Relaxed structures: Sr2PdO3

Films of Sr2PdO3 were cut with (001) or (010) faces. Each has the bulk's composition, and bare surfaces. The in-plane lattice was held at the bulk's, and all atoms relaxed.

The (010) surface of Sr2PdO3 (Immm), 8.0 Å film, relaxed in r2SCAN (VASP):
24
Lattice="12.8245 0 0 0 3.5399 0 0 0 18.9743" pbc="T T F"
O 0 0 6.322
Sr 1.943 1.77 6.608
Pd 6.412 1.77 6.602
Sr 10.882 1.77 6.608
O 4.369 1.77 6.686
O 8.455 1.77 6.686
Pd 0 0 8.341
O 2.049 0 8.366
O 10.775 0 8.366
Sr 4.548 0 8.467
Sr 8.276 0 8.467
O 6.412 1.77 8.576
O 0 0 10.398
Sr 1.864 1.77 10.507
Sr 10.96 1.77 10.507
O 4.363 1.77 10.609
Pd 6.412 1.77 10.633
O 8.462 1.77 10.609
O 2.043 0 12.288
O 10.782 0 12.288
Pd 0 0 12.372
Sr 4.469 0 12.367
Sr 8.355 0 12.367
O 6.412 1.77 12.652

The (010) surface of Sr2PdO3 (Immm), 8.0 Å film, relaxed in PBEsol (VASP):
24
Lattice="12.7049 0 0 0 3.5213 0 0 0 18.9743" pbc="T T F"
O 0 0 6.342
Sr 1.924 1.761 6.631
Pd 6.352 1.761 6.628
Sr 10.781 1.761 6.631
O 4.328 1.761 6.702
O 8.377 1.761 6.702
Pd 0 0 8.348
O 2.032 0 8.372
O 10.673 0 8.372
Sr 4.506 0 8.476
Sr 8.199 0 8.476
O 6.352 1.761 8.589
O 0 0 10.386
Sr 1.846 1.761 10.499
Sr 10.859 1.761 10.499
O 4.32 1.761 10.602
Pd 6.352 1.761 10.626
O 8.385 1.761 10.602
Pd 0 0 12.346
O 2.024 0 12.272
Sr 4.428 0 12.343
Sr 8.277 0 12.343
O 10.681 0 12.272
O 6.352 1.761 12.632
